Ba2CaTaS6 (C2/m)

Ba2CaTaS6 was derived from Ba2CaTaO6 (C2/m) by replacing O by S.

How was it computed?
Structure relaxed by r2SCAN in the program VASP. Relaxed separately: PBEsol (VASP) and the machine-learned potential SevenNet-0.

Computing times, on virtual CPUs of a shared Intel Xeon server
Method | k-points | One run
r2SCAN (VASP) | 6×6×6 | not given
r2SCAN (GPAW) | 6×6×6 | 16 min on 8 CPUs
PBEsol (VASP) | 6×6×6 | not given
OFR2 (VASP) | 6×6×6 | not given
SevenNet-0 | n/a | under 1 s on 1 CPU
One run is the wall time to compute the 10-atom cell from scratch, at fixed geometry with those k-points, plus any analysis of its bands, orbitals and charges, which differs between methods.

A machine-learned potential finds that this structure, once disturbed, distorts and gains at least 65 meV per atom. The formation energy's elemental references include the S8 molecule. The density of states is a broadened average over interpolated bands, and can be 20% or more from the value at the Fermi level itself.

What does the calculation predict?
Formation energy (eV/atom): r2SCAN gives −1.792, PBEsol gives −1.576, SevenNet-0 gives −1.588
Volume per atom (Å³): r2SCAN gives 25.89, PBEsol gives 24.74, SevenNet-0 gives 26.49
Density of states at E_F (states/eV per atom): r2SCAN gives 0.83, PBEsol gives 0.61

It has no band gap in r2SCAN, and the states at the Fermi level are mainly S p. The hybrid HSE06 in the program VASP has no result, as it failed a test of convergence.

What is known of its stability?
At 0 K, SevenNet-0 finds almost no stiffness against one strain.

Where are the atoms?
The crystal is monoclinic (C2/m). Its primitive cell in extended XYZ format, in Å:
10
Lattice="-3.461 -6.1712 -0.0431 3.461 -6.1712 -0.0431 0 4.2043 6.0903" pbc="T T T"
S 0 -2.488 1.14
S 0 -5.65 4.864
S -1.679 -5.386 1.849
S 1.679 -2.752 4.155
S -1.679 -2.752 4.155
S 1.679 -5.386 1.849
Ca 0 0 0
Ba 0 0.108 4.505
Ba 0 -8.246 1.499
Ta 0 -4.069 3.002